Computed properties of Sn2ZrTiS4Se4 (C2/m)

Sn2ZrTiS4Se4 was modelled from HfZrS2Se2 (P2/m; itself made from HfSe2 by substitution) by replacing 50% of the Zr by Ti in an ordered pattern, then replacing Hf by Sn.

How was it computed?
Structure relaxed by r2SCAN+D3(BJ) in a DFT program. Relaxed separately: rVV10 and the hybrid HSE06+D3(BJ).

Computing times, on virtual CPUs of a shared AMD EPYC server
Method | k-points | One run
r2SCAN+D3(BJ) | 5×5×5 | 2.1 min on 1 CPU
rVV10 | 5×5×5 | 79 s on 1 CPU
r2SCAN+D3(BJ)-ATM | 5×5×5 | 70 s on 1 CPU
HSE06+D3(BJ) | 5×5×5 | 90 s on 6 CPUs
One run is the wall time to compute the 12-atom cell from scratch, at fixed geometry with those k-points, plus any analysis of its bands, orbitals and charges, which differs between methods.

The formation energy's elemental references include the S8 molecule. HSE06+D3(BJ): In tests on layered crystals, this functional made a layer's own lattice about 1% too small, and put the layers about 3% too close. HSE06+D3(BJ) tends to make a metal's bands too wide and its moments too large, so a GGA is often nearer to measurement. The density of states is a broadened average over interpolated bands, and can be 20% or more from the value at the Fermi level itself.

Where are the atoms?
The crystal is monoclinic (C2/m). Its primitive cell in fractional coordinates:
a, b, c = 7.078, 7.078, 7.386 Å; α, β, γ = 103.53°, 106.21°, 117.69°
S 0.5445 0.7832 0.3277
S 0.0429 0.2717 0.3146
S 0.4555 0.2168 0.6723
S 0.9571 0.7283 0.6854
Se 0.0271 0.2902 0.8351
Se 0.545 0.808 0.8351
Se 0.455 0.192 0.1649
Se 0.9729 0.7098 0.1649
Ti 0 0 0
Zr 0.5 0.5 0
Sn 0 0 0.5
Sn 0.5 0.5 0.5

What is known of its stability?
At 0 K, r2SCAN+D3(BJ) finds it unstable, with imaginary vibration at the zone centre (down to 51i cm⁻¹).

What does the calculation predict?
Method | Formation energy (eV/atom) | Volume per atom (Å³) | Density of states within 0.4 eV of E_F (states/eV per atom) | Highest phonon at Γ (cm⁻¹)
r2SCAN+D3(BJ) | −0.967 | 23.70 | 0.19 | 327
rVV10 | −0.811 | 24.32 | 0.32 | 297
HSE06+D3(BJ) | −0.961 | 22.22 | n/a | n/a

It has no band gap in r2SCAN+D3(BJ).